Relaxed structures: TiNbCN

The amount of P in TiNbCN was varied, by putting it in place of one C atom (next to 5 Nb) in cells of 48 and 24 atoms. In each cell the atoms and the lattice relaxed.

TiNbCN (P-6m2), relaxed in r2SCAN:
{"group": "P-6m2", "cell": {"a": 3.617, "c": 12.945}, "sites": [["C", "1d", "1/3", "2/3", 0.5], ["C", "2g", 0, 0, 0.3268], ["N", "1a", 0, 0, 0], ["N", "2h", "1/3", "2/3", 0.1594], ["Nb", "1b", 0, 0, 0.5], ["Nb", "2h", "1/3", "2/3", 0.327], ["Ti", "1c", "1/3", "2/3", 0], ["Ti", "2g", 0, 0, 0.1602]]}

TiNbCN (P-6m2), relaxed in PBEsol:
{"group": "P-6m2", "cell": {"a": 3.6, "c": 12.833}, "sites": [["C", "1d", "1/3", "2/3", 0.5], ["C", "2g", 0, 0, 0.3269], ["N", "1a", 0, 0, 0], ["N", "2h", "1/3", "2/3", 0.1597], ["Nb", "1b", 0, 0, 0.5], ["Nb", "2h", "1/3", "2/3", 0.327], ["Ti", "1c", "1/3", "2/3", 0], ["Ti", "2g", 0, 0, 0.1602]]}

TiNbCN (P-6m2), relaxed in r2SCAN+SOC:
{"group": "P-6m2", "cell": {"a": 3.617, "c": 12.946}, "sites": [["C", "1d", "1/3", "2/3", 0.5], ["C", "2g", 0, 0, 0.3268], ["N", "1a", 0, 0, 0], ["N", "2h", "1/3", "2/3", 0.1594], ["Nb", "1b", 0, 0, 0.5], ["Nb", "2h", "1/3", "2/3", 0.3271], ["Ti", "1c", "1/3", "2/3", 0], ["Ti", "2g", 0, 0, 0.1603]]}

TiNbCN (P-6m2), relaxed in HSE06:
{"group": "P-6m2", "cell": {"a": 3.599, "c": 12.857}, "sites": [["C", "1d", "1/3", "2/3", 0.5], ["C", "2g", 0, 0, 0.327], ["N", "1a", 0, 0, 0], ["N", "2h", "1/3", "2/3", 0.1595], ["Nb", "1b", 0, 0, 0.5], ["Nb", "2h", "1/3", "2/3", 0.3274], ["Ti", "1c", "1/3", "2/3", 0], ["Ti", "2g", 0, 0, 0.161]]}

TiNbCN (P-6m2), relaxed in HISS:
{"group": "P-6m2", "cell": {"a": 3.588, "c": 12.825}, "sites": [["C", "1d", "1/3", "2/3", 0.5], ["C", "2g", 0, 0, 0.3268], ["N", "1a", 0, 0, 0], ["N", "2h", "1/3", "2/3", 0.1593], ["Nb", "1b", 0, 0, 0.5], ["Nb", "2h", "1/3", "2/3", 0.3274], ["Ti", "1c", "1/3", "2/3", 0], ["Ti", "2g", 0, 0, 0.1611]]}

P substituting for C (next to 5 Nb) in TiNbCN (P-6m2), 8.33% P, relaxed in r2SCAN:
{"group": "P-6m2", "cell": {"a": 7.289, "c": 13.021}, "sites": [["C", "2h", "1/3", "2/3", 0.3255], ["C", "3k", 0.0102, 0.5051, 0.5], ["C", "6n", 0.3368, 0.1684, 0.325], ["N", "1c", "1/3", "2/3", 0], ["N", "2g", 0, 0, 0.156], ["N", "3j", 0.3348, 0.1674, 0], ["N", "6n", 0.0008, 0.5004, 0.1587], ["Nb", "1d", "1/3", "2/3", 0.5], ["Nb", "2g", 0, 0, 0.317], ["Nb", "3k", 0.3638, 0.1819, 0.5], ["Nb", "6n", 0.0005, 0.5003, 0.3254], ["P", "1b", 0, 0, 0.5], ["Ti", "1a", 0, 0, 0], ["Ti", "2h", "1/3", "2/3", 0.1599], ["Ti", "3j", 0.5002, 0.0004, 0], ["Ti", "6n", 0.3354, 0.1677, 0.1594]]}

P substituting for C (next to 5 Nb) in TiNbCN (P-6m2), 8.33% P, relaxed in PBEsol:
{"group": "P-6m2", "cell": {"a": 7.253, "c": 12.91}, "sites": [["C", "2h", "1/3", "2/3", 0.3258], ["C", "3k", 0.0107, 0.5054, 0.5], ["C", "6n", 0.3367, 0.1684, 0.3254], ["N", "1c", "1/3", "2/3", 0], ["N", "2g", 0, 0, 0.1562], ["N", "3j", 0.3348, 0.1674, 0], ["N", "6n", 0.0008, 0.5004, 0.159], ["Nb", "1d", "1/3", "2/3", 0.5], ["Nb", "2g", 0, 0, 0.3168], ["Nb", "3k", 0.3645, 0.1823, 0.5], ["Nb", "6n", 0.0007, 0.5003, 0.3254], ["P", "1b", 0, 0, 0.5], ["Ti", "1a", 0, 0, 0], ["Ti", "2h", "1/3", "2/3", 0.16], ["Ti", "3j", 0.5002, 0.0004, 0], ["Ti", "6n", 0.3356, 0.1678, 0.1594]]}

P substituting for C (next to 5 Nb) in TiNbCN (P-6m2), 8.33% P, relaxed in r2SCAN+SOC:
{"group": "P-6m2", "cell": {"a": 7.289, "c": 13.02}, "sites": [["C", "2h", "1/3", "2/3", 0.3255], ["C", "3k", 0.0102, 0.5051, 0.5], ["C", "6n", 0.3368, 0.1684, 0.325], ["N", "1c", "1/3", "2/3", 0], ["N", "2g", 0, 0, 0.156], ["N", "3j", 0.3348, 0.1674, 0], ["N", "6n", 0.0007, 0.5004, 0.1587], ["Nb", "1d", "1/3", "2/3", 0.5], ["Nb", "2g", 0, 0, 0.317], ["Nb", "3k", 0.3638, 0.1819, 0.5], ["Nb", "6n", 0.0005, 0.5002, 0.3253], ["P", "1b", 0, 0, 0.5], ["Ti", "1a", 0, 0, 0], ["Ti", "2h", "1/3", "2/3", 0.1599], ["Ti", "3j", 0.5002, 0.0003, 0], ["Ti", "6n", 0.3354, 0.1677, 0.1593]]}

P substituting for C (next to 5 Nb) in TiNbCN (P-6m2), 8.33% P, relaxed in HSE06:
{"group": "P-6m2", "cell": {"a": 7.254, "c": 12.931}, "sites": [["C", "2h", "1/3", "2/3", 0.3254], ["C", "3k", 0.012, 0.506, 0.5], ["C", "6n", 0.3374, 0.1687, 0.3252], ["N", "1c", "1/3", "2/3", 0], ["N", "2g", 0, 0, 0.1557], ["N", "3j", 0.3347, 0.1674, 0], ["N", "6n", 0.0011, 0.5006, 0.1587], ["Nb", "1d", "1/3", "2/3", 0.5], ["Nb", "2g", 0, 0, 0.3168], ["Nb", "3k", 0.3665, 0.1833, 0.5], ["Nb", "6n", 0.0006, 0.5003, 0.3254], ["P", "1b", 0, 0, 0.5], ["Ti", "1a", 0, 0, 0], ["Ti", "2h", "1/3", "2/3", 0.16], ["Ti", "3j", 0.5006, 0.0011, 0], ["Ti", "6n", 0.335, 0.1675, 0.1597]]}

P substituting for C (next to 5 Nb) in TiNbCN (P-6m2), 8.33% P, relaxed in HISS:
{"group": "P-6m2", "cell": {"a": 7.233, "c": 12.895}, "sites": [["C", "2h", "1/3", "2/3", 0.3251], ["C", "3k", 0.0129, 0.5064, 0.5], ["C", "6n", 0.3378, 0.1689, 0.325], ["N", "1c", "1/3", "2/3", 0], ["N", "2g", 0, 0, 0.1555], ["N", "3j", 0.3349, 0.1674, 0], ["N", "6n", 0.0012, 0.5006, 0.1585], ["Nb", "1d", "1/3", "2/3", 0.5], ["Nb", "2g", 0, 0, 0.3168], ["Nb", "3k", 0.3679, 0.1839, 0.5], ["Nb", "6n", 0.0006, 0.5003, 0.3253], ["P", "1b", 0, 0, 0.5], ["Ti", "1a", 0, 0, 0], ["Ti", "2h", "1/3", "2/3", 0.16], ["Ti", "3j", 0.5006, 0.0013, 0], ["Ti", "6n", 0.3347, 0.1673, 0.1599]]}

P substituting for C (next to 5 Nb) in TiNbCN (P-6m2), 16.7% P, relaxed in r2SCAN:
24
Lattice="3.5872 -0.0019 0.1235 -1.7953 3.1062 -0.0005 0.8617 0.4988 27.1931" pbc="T T T"
N -0.315 1.902 1.75
Ti 1.479 0.867 1.81
N 1.408 0.827 3.865
Ti -0.387 1.861 3.857
Nb 1.336 0.785 5.961
C -0.463 1.818 6.049
Nb -0.536 1.775 8.221
P 1.213 0.713 9.598
Nb 2.937 1.706 11.644
C 1.135 2.737 11.836
N 2.86 1.663 13.891
Ti 1.065 2.697 13.886
Ti 2.788 1.621 16.012
N 0.994 2.656 15.96
Ti 0.923 2.615 18.032
N 2.716 1.581 18.08
Nb 2.642 1.538 20.249
C 0.848 2.573 20.21
C 2.565 1.494 22.49
Nb 0.77 2.529 22.47
Nb 2.487 1.45 24.735
C 0.693 2.484 24.71
N 2.412 1.407 26.924
Ti 0.619 2.442 26.858

P substituting for C (next to 5 Nb) in TiNbCN (P-6m2), 16.7% P, relaxed in r2SCAN+SOC:
24
Lattice="3.5864 -0.0015 0.1234 -1.7945 3.1064 -0.0004 0.861 0.4994 27.197" pbc="T T T"
N -0.314 1.903 1.749
Ti 1.479 0.867 1.81
N 1.408 0.827 3.864
Ti -0.387 1.861 3.857
Nb 1.336 0.785 5.961
C -0.462 1.818 6.049
Nb -0.536 1.775 8.221
P 1.212 0.713 9.6
Nb 2.937 1.708 11.644
C 1.135 2.739 11.837
N 2.86 1.664 13.894
Ti 1.065 2.698 13.889
Ti 2.787 1.622 16.014
N 0.994 2.657 15.964
Ti 0.922 2.617 18.036
N 2.716 1.581 18.083
C 0.847 2.574 20.214
Nb 2.641 1.538 20.253
C 2.564 1.494 22.493
Nb 0.769 2.529 22.473
Nb 2.487 1.45 24.738
C 0.692 2.485 24.713
N 2.411 1.407 26.928
Ti 0.618 2.443 26.861

P substituting for C (next to 5 Nb) in TiNbCN (P-6m2), 16.7% P, relaxed in HSE06:
24
Lattice="3.5669 -0.0003 0.1228 -1.7838 3.0923 -0.0003 0.859 0.5003 26.9971" pbc="T T T"
N -0.312 1.895 1.728
Ti 1.471 0.862 1.804
N 1.402 0.823 3.831
Ti -0.384 1.853 3.831
Nb 1.33 0.781 5.911
C -0.458 1.81 6.004
Nb -0.533 1.767 8.158
P 1.205 0.708 9.545
Nb 2.923 1.704 11.544
C 1.131 2.73 11.754
N 2.847 1.659 13.79
Ti 1.061 2.69 13.792
N 0.99 2.649 15.848
Ti 2.774 1.617 15.903
Ti 0.919 2.609 17.906
N 2.704 1.577 17.957
Nb 2.629 1.534 20.109
C 0.845 2.566 20.07
C 2.553 1.491 22.324
Nb 0.768 2.522 22.316
Nb 2.476 1.447 24.549
C 0.691 2.478 24.532
Ti 0.618 2.436 26.649
N 2.402 1.404 26.731

P substituting for C (next to 5 Nb) in TiNbCN (P-6m2), 16.7% P, relaxed in HISS:
24
Lattice="3.5524 0.0002 0.1218 -1.7761 3.077 -0.0004 0.8482 0.4925 26.9934" pbc="T T T"
N -0.31 1.886 1.718
Ti 1.466 0.859 1.796
N 1.396 0.82 3.814
Ti -0.381 1.844 3.825
Nb 1.326 0.779 5.892
C -0.457 1.801 5.984
Nb -0.529 1.76 8.134
P 1.2 0.708 9.551
Nb 2.908 1.692 11.481
C 1.12 2.711 11.792
N 2.829 1.647 13.807
Ti 1.051 2.672 13.796
Ti 2.756 1.605 15.924
N 0.981 2.632 15.858
Ti 0.91 2.591 17.918
N 2.686 1.565 17.964
Nb 2.613 1.523 20.107
C 0.835 2.548 20.077
C 2.537 1.479 22.323
Nb 0.759 2.504 22.322
Nb 2.46 1.436 24.547
C 0.682 2.46 24.53
Ti 0.611 2.419 26.635
N 2.384 1.392 26.727
